Relaxed structures: Mo3Sb7

Hydrostatic pressure was applied to Mo3Sb7. The atoms and the lattice relaxed at each pressure.

Mo3Sb7 (Im-3m), at 1 GPa, relaxed in PBE (Quantum ESPRESSO):
{"group": "Im-3m", "cell": {"a": 9.636}, "sites": [["Mo", "12e", 0, 0, 0.3424], ["Sb", "12d", 0, 0.25, 0.5], ["Sb", "16f", 0.1612, 0.1612, 0.1612]]}

Mo3Sb7 (Im-3m), at 1 GPa, relaxed in r2SCAN (VASP):
{"group": "Im-3m", "cell": {"a": 9.594}, "sites": [["Mo", "12e", 0, 0, 0.3418], ["Sb", "12d", 0, 0.25, 0.5], ["Sb", "16f", 0.1608, 0.1608, 0.1608]]}

Mo3Sb7 (Im-3m), at 2 GPa, relaxed in PBE (Quantum ESPRESSO):
{"group": "Im-3m", "cell": {"a": 9.608}, "sites": [["Mo", "12e", 0, 0, 0.3424], ["Sb", "12d", 0, 0.25, 0.5], ["Sb", "16f", 0.1613, 0.1613, 0.1613]]}

Mo3Sb7 (Im-3m), at 2 GPa, relaxed in r2SCAN (VASP):
{"group": "Im-3m", "cell": {"a": 9.568}, "sites": [["Mo", "12e", 0, 0, 0.3418], ["Sb", "12d", 0, 0.25, 0.5], ["Sb", "16f", 0.1609, 0.1609, 0.1609]]}

Mo3Sb7 (Im-3m), at 3 GPa, relaxed in PBE (Quantum ESPRESSO):
{"group": "Im-3m", "cell": {"a": 9.581}, "sites": [["Mo", "12e", 0, 0, 0.3424], ["Sb", "12d", 0, 0.25, 0.5], ["Sb", "16f", 0.1614, 0.1614, 0.1614]]}

Mo3Sb7 (Im-3m), at 3 GPa, relaxed in r2SCAN (VASP):
{"group": "Im-3m", "cell": {"a": 9.543}, "sites": [["Mo", "12e", 0, 0, 0.3419], ["Sb", "12d", 0, 0.25, 0.5], ["Sb", "16f", 0.161, 0.161, 0.161]]}

Mo3Sb7 (Im-3m), at 4 GPa, relaxed in PBE (Quantum ESPRESSO):
{"group": "Im-3m", "cell": {"a": 9.556}, "sites": [["Mo", "12e", 0, 0, 0.3424], ["Sb", "12d", 0, 0.25, 0.5], ["Sb", "16f", 0.1615, 0.1615, 0.1615]]}

Mo3Sb7 (Im-3m), at 4 GPa, relaxed in r2SCAN (VASP):
{"group": "Im-3m", "cell": {"a": 9.519}, "sites": [["Mo", "12e", 0, 0, 0.3419], ["Sb", "12d", 0, 0.25, 0.5], ["Sb", "16f", 0.1611, 0.1611, 0.1611]]}
